Relaxed structures: Nb2O5

Shear strain was applied to Nb2O5 between [001] and [010]. The strain is the decrease of the right angle between them, in hundredths of a radian. Only the atoms relaxed in the strained cells.

Nb2O5 (C2/m), relaxed in HSE06 (VASP):
{"group": "C2/m", "cell": {"a": 8.447, "b": 6.668, "c": 5.717, "beta": 129.89}, "sites": [["Nb", "4i", 0.2236, 0.5, 0.6284], ["O", "2a", 0, 0, 0], ["O", "4f", 0.25, 0.25, 0.5], ["O", "4i", 0.0891, 0.5, 0.7774]]}

Nb2O5 (C2/m), relaxed in r2SCAN (VASP):
{"group": "C2/m", "cell": {"a": 8.315, "b": 6.804, "c": 5.418, "beta": 128.11}, "sites": [["Nb", "4i", 0.2232, 0.5, 0.6276], ["O", "2a", 0, 0, 0], ["O", "4f", 0.25, 0.25, 0.5], ["O", "4i", 0.087, 0.5, 0.7907]]}

Nb2O5 (C2/m), +1.5% shear strain between [001] and [010], relaxed in HSE06 (VASP):
{"group": "P-1", "cell": {"a": 5.355, "b": 5.406, "c": 5.511, "alpha": 116.86, "beta": 106.69, "gamma": 103.41}, "sites": [["Nb", "2i", 0.222, 0.4032, 0.6284], ["O", "1b", 0, 0, 0.5], ["O", "1e", 0.5, 0.5, 0], ["O", "1h", 0.5, 0.5, 0.5], ["O", "2i", 0.086, 0.6854, 0.7775]]}

Nb2O5 (C2/m), +1.5% shear strain between [001] and [010], relaxed in PBEsol (Quantum ESPRESSO):
{"group": "P-1", "cell": {"a": 5.358, "b": 5.408, "c": 5.502, "alpha": 117.81, "beta": 106.61, "gamma": 102.71}, "sites": [["Nb", "2i", 0.2203, 0.4024, 0.6258], ["O", "1b", 0, 0, 0.5], ["O", "1e", 0.5, 0.5, 0], ["O", "1h", 0.5, 0.5, 0.5], ["O", "2i", 0.0845, 0.6914, 0.7821]]}

Nb2O5 (C2/m), +1.5% shear strain between [001] and [010], relaxed in r2SCAN (VASP):
{"group": "P-1", "cell": {"a": 5.348, "b": 5.396, "c": 5.418, "alpha": 60.99, "beta": 61.94, "gamma": 78.59}, "sites": [["Nb", "2i", 0.2217, 0.7247, 0.3724], ["O", "1b", 0, 0, 0.5], ["O", "1d", 0.5, 0, 0], ["O", "1h", 0.5, 0.5, 0.5], ["O", "2i", 0.084, 0.5901, 0.2093]]}

Nb2O5 (C2/m), +3% shear strain between [001] and [010], relaxed in HSE06 (VASP):
{"group": "P-1", "cell": {"a": 5.33, "b": 5.431, "c": 5.484, "alpha": 116.84, "beta": 106.28, "gamma": 103.41}, "sites": [["Nb", "2i", 0.2204, 0.4017, 0.1284], ["O", "1a", 0, 0, 0], ["O", "1e", 0.5, 0.5, 0], ["O", "1h", 0.5, 0.5, 0.5], ["O", "2i", 0.0829, 0.6823, 0.2775]]}

Nb2O5 (C2/m), +3% shear strain between [001] and [010], relaxed in PBEsol (Quantum ESPRESSO):
{"group": "P-1", "cell": {"a": 5.333, "b": 5.433, "c": 5.475, "alpha": 117.78, "beta": 106.2, "gamma": 102.71}, "sites": [["Nb", "2i", 0.2187, 0.4009, 0.6259], ["O", "1b", 0, 0, 0.5], ["O", "1e", 0.5, 0.5, 0], ["O", "1h", 0.5, 0.5, 0.5], ["O", "2i", 0.0814, 0.6883, 0.7822]]}

Nb2O5 (C2/m), +3% shear strain between [001] and [010], relaxed in r2SCAN (VASP):
{"group": "P-1", "cell": {"a": 5.323, "b": 5.419, "c": 5.421, "alpha": 60.51, "beta": 78.59, "gamma": 62.42}, "sites": [["Nb", "2i", 0.2798, 0.6276, 0.7738], ["O", "1b", 0, 0, 0.5], ["O", "1c", 0, 0.5, 0], ["O", "1h", 0.5, 0.5, 0.5], ["O", "2i", 0.4191, 0.7908, 0.9068]]}

Nb2O5 (C2/m), +4.5% shear strain between [001] and [010], relaxed in HSE06 (VASP):
{"group": "P-1", "cell": {"a": 5.305, "b": 5.456, "c": 5.457, "alpha": 116.82, "beta": 105.86, "gamma": 103.41}, "sites": [["Nb", "2i", 0.2189, 0.4002, 0.1285], ["O", "1a", 0, 0, 0], ["O", "1e", 0.5, 0.5, 0], ["O", "1h", 0.5, 0.5, 0.5], ["O", "2i", 0.0798, 0.6794, 0.2776]]}

Nb2O5 (C2/m), +4.5% shear strain between [001] and [010], relaxed in PBEsol (Quantum ESPRESSO):
{"group": "P-1", "cell": {"a": 5.308, "b": 5.448, "c": 5.459, "alpha": 117.76, "beta": 102.71, "gamma": 105.78}, "sites": [["Nb", "2i", 0.2828, 0.374, 0.1006], ["O", "1a", 0, 0, 0], ["O", "1c", 0, 0.5, 0], ["O", "1h", 0.5, 0.5, 0.5], ["O", "2i", 0.4217, 0.2178, 0.8146]]}

Nb2O5 (C2/m), +4.5% shear strain between [001] and [010], relaxed in r2SCAN (VASP):
{"group": "P-1", "cell": {"a": 5.299, "b": 5.419, "c": 5.435, "alpha": 60.22, "beta": 75.17, "gamma": 62.9}, "sites": [["Nb", "2i", 0.2188, 0.1, 0.7723], ["O", "1d", 0.5, 0, 0], ["O", "1f", 0.5, 0, 0.5], ["O", "1g", 0, 0.5, 0.5], ["O", "2i", 0.0778, 0.8054, 0.9038]]}
